Relaxed structures: Li

Biaxial strain was applied to pure Li in the (001) plane. Positive strain is tensile. The atoms and the rest of the lattice relaxed, so that the only stress is the imposed one.

Li (Im-3m), relaxed in optB88-vdW (VASP):
{"group": "Im-3m", "cell": {"a": 3.424}, "sites": [["Li", "2a", 0, 0, 0]]}

Li (Im-3m), -1.5% biaxial strain in the (001) plane, relaxed in PBEsol (our DFT code):
{"group": "I4/mmm", "cell": {"a": 3.383, "c": 3.525}, "sites": [["Li", "2a", 0, 0, 0]]}

Li (Im-3m), -1.5% biaxial strain in the (001) plane, relaxed in optB88-vdW (VASP):
{"group": "I4/mmm", "cell": {"a": 3.372, "c": 3.515}, "sites": [["Li", "2a", 0, 0, 0]]}

Li (Im-3m), -1.5% biaxial strain in the (001) plane, relaxed in r2SCAN (our DFT code):
{"group": "I4/mmm", "cell": {"a": 3.425, "c": 3.563}, "sites": [["Li", "2a", 0, 0, 0]]}

Li (Im-3m), -1.5% biaxial strain in the (001) plane, relaxed in WC (SIESTA):
{"group": "I4/mmm", "cell": {"a": 3.374, "c": 3.526}, "sites": [["Li", "2a", 0, 0, 0]]}

Li (Im-3m), -3% biaxial strain in the (001) plane, relaxed in PBEsol (our DFT code):
{"group": "I4/mmm", "cell": {"a": 3.331, "c": 3.638}, "sites": [["Li", "2a", 0, 0, 0]]}

Li (Im-3m), -3% biaxial strain in the (001) plane, relaxed in optB88-vdW (VASP):
{"group": "I4/mmm", "cell": {"a": 3.321, "c": 3.627}, "sites": [["Li", "2a", 0, 0, 0]]}

Li (Im-3m), -3% biaxial strain in the (001) plane, relaxed in r2SCAN (our DFT code):
{"group": "I4/mmm", "cell": {"a": 3.372, "c": 3.676}, "sites": [["Li", "2a", 0, 0, 0]]}

Li (Im-3m), -3% biaxial strain in the (001) plane, relaxed in WC (SIESTA):
{"group": "I4/mmm", "cell": {"a": 3.323, "c": 3.65}, "sites": [["Li", "2a", 0, 0, 0]]}

Li (Im-3m), -4.5% biaxial strain in the (001) plane, relaxed in PBEsol (our DFT code):
{"group": "I4/mmm", "cell": {"a": 3.28, "c": 3.79}, "sites": [["Li", "2a", 0, 0, 0]]}

Li (Im-3m), -4.5% biaxial strain in the (001) plane, relaxed in optB88-vdW (VASP):
{"group": "I4/mmm", "cell": {"a": 3.27, "c": 3.78}, "sites": [["Li", "2a", 0, 0, 0]]}

Li (Im-3m), -4.5% biaxial strain in the (001) plane, relaxed in r2SCAN (our DFT code):
{"group": "I4/mmm", "cell": {"a": 3.32, "c": 3.828}, "sites": [["Li", "2a", 0, 0, 0]]}

Li (Im-3m), -4.5% biaxial strain in the (001) plane, relaxed in WC (SIESTA):
{"group": "I4/mmm", "cell": {"a": 3.271, "c": 3.77}, "sites": [["Li", "2a", 0, 0, 0]]}

Li (Im-3m), -4.5% biaxial strain in the (001) plane, other dimensions held, relaxed in PBEsol (our DFT code):
{"group": "I4/mmm", "cell": {"a": 3.28, "c": 3.434}, "sites": [["Li", "2a", 0, 0, 0]]}

Li (Im-3m), -4.5% biaxial strain in the (001) plane, other dimensions held, relaxed in optB88-vdW (VASP):
{"group": "I4/mmm", "cell": {"a": 3.27, "c": 3.424}, "sites": [["Li", "2a", 0, 0, 0]]}

Li (Im-3m), -4.5% biaxial strain in the (001) plane, other dimensions held, relaxed in r2SCAN (our DFT code):
{"group": "I4/mmm", "cell": {"a": 3.32, "c": 3.477}, "sites": [["Li", "2a", 0, 0, 0]]}

Li (Im-3m), -4.5% biaxial strain in the (001) plane, other dimensions held, relaxed in WC (SIESTA):
{"group": "I4/mmm", "cell": {"a": 3.271, "c": 3.425}, "sites": [["Li", "2a", 0, 0, 0]]}
